Relaxed structures: Pb6SSe2Te3

One point defect at a time was put into Pb6SSe2Te3: Pb vacancy (next to 2 Se and 4 Te); Pb vacancy (next to 4 Se and 2 Te); F interstitial. The perfect cell has 24 atoms. Its lattice was held, and the atoms relaxed.

Pb6SSe2Te3 (P1), relaxed in PBEsol:
24
Lattice="-2.5525 -4.414 7.1878 2.5525 -4.414 -7.1878 8.9284 2.207 7.1859" pbc="T T T"
Pb 2.524 -4.416 -1.894
Pb 6.448 -2.211 -1.502
Se 3.743 -6.62 -0.084
Se 3.743 -2.206 -0.084
Te 0.043 -4.411 -0.007
Pb 5.065 -4.413 1.544
Pb 8.902 -2.214 1.793
Pb 1.259 -6.621 1.9
Pb 1.259 -2.208 1.9
Te 6.286 -6.619 3.519
Te 6.286 -2.205 3.519
Te 2.745 -4.412 3.668
Te 2.745 0.002 3.668
Pb -0.028 -4.416 5.294
Pb 7.511 -4.414 5.432
Pb 7.511 0 5.432
Pb 3.895 -2.211 5.686
Te -2.51 -4.411 7.181
S 5.234 -4.411 7.227
S 5.234 0.003 7.227
Pb 2.512 -4.413 8.732
Pb 6.35 -2.214 8.981
Se 7.64 -4.412 10.739
Se 7.64 0.002 10.739

A neutral Pb vacancy (next to 2 Se and 4 Te) in Pb6SSe2Te3 (P1), 24-atom cell, relaxed in PBEsol:
23
Lattice="-2.5525 -4.414 7.1878 2.5525 -4.414 -7.1878 8.9284 2.207 7.1859" pbc="T T T"
Te 5.208 -4.32 -3.601
Pb 2.477 -4.384 -1.947
Pb 6.44 -2.2 -1.525
Se 3.745 -2.238 -0.053
Te 0.103 -8.727 0.1
Te 0.102 -4.573 0.127
S 7.704 -4.382 0.138
Pb 5.121 -4.468 1.549
Pb 8.879 -2.161 1.719
Pb 1.262 -2.218 1.893
Te 6.329 -2.182 3.554
Te 2.699 -4.441 3.676
Se 10.067 -0.004 3.669
Pb -0.049 -4.446 5.227
Pb 7.521 -4.418 5.425
Pb 3.754 -2.129 5.474
Pb 7.806 -0.038 5.508
Se 1.284 -2.209 7.061
S 5.235 -4.444 7.233
Pb 2.459 -4.375 8.685
Pb 6.316 -2.169 8.907
Se 7.646 -0.028 10.75
Te 3.741 -2.275 10.771

A neutral Pb vacancy (next to 4 Se and 2 Te) in Pb6SSe2Te3 (P1), 24-atom cell, relaxed in PBEsol:
23
Lattice="-2.5525 -4.414 7.1878 2.5525 -4.414 -7.1878 8.9284 2.207 7.1859" pbc="T T T"
Te 5.078 -4.43 -3.425
Pb 6.475 -2.194 -1.509
Te 0.247 -4.403 -0.154
Se 3.835 -2.106 -0.052
S 7.756 -4.325 -0.017
Pb 5.046 -4.419 1.463
Pb 1.19 -6.602 1.945
Pb 8.935 -2.253 1.853
Pb 1.189 -2.214 1.936
Te 6.366 -6.569 3.485
Te 6.29 -2.249 3.535
Te 2.746 -4.376 3.622
Pb -0.001 -4.432 5.288
Pb 7.536 -0.012 5.396
Pb 7.463 -4.392 5.509
Pb 3.878 -2.233 5.753
Se 1.254 -2.308 7.148
S 5.192 -4.481 7.176
Te -2.501 -4.412 7.169
Pb 2.285 -4.408 8.893
Pb 6.551 -2.211 8.964
Se 7.62 -4.33 10.684
Se 7.634 -0.091 10.652

A neutral F interstitial in Pb6SSe2Te3 (P1), 24-atom cell, relaxed in PBEsol:
25
Lattice="-2.5525 -4.414 7.1878 2.5525 -4.414 -7.1878 8.9284 2.207 7.1859" pbc="T T T"
Pb 2.544 -4.507 -1.883
Pb 6.415 -2.279 -1.489
Se 3.684 -2.286 -0.076
Te 0.171 -4.502 0.087
S 7.592 -4.287 0.144
Pb 5.015 -4.53 1.561
Pb 8.828 -2.295 1.812
Pb 1.281 -6.747 1.949
Pb 1.284 -2.253 1.914
Te 6.178 -2.3 3.425
Se 10.137 -0.077 3.602
Te 2.641 -4.457 3.709
Te 2.713 -0.123 3.718
Pb -0.099 -4.514 5.311
Pb 7.488 -4.391 5.458
Pb 7.417 -0.197 5.522
Pb 3.969 -2.324 5.757
F 6.299 -2.296 6.45
Se 1.114 -2.314 7.113
Te 8.864 2.129 7.196
S 5.025 -4.697 7.32
Pb 2.503 -4.485 8.727
Pb 6.395 -2.3 8.999
Te 3.722 -2.291 10.74
Se 7.558 -0.093 10.776
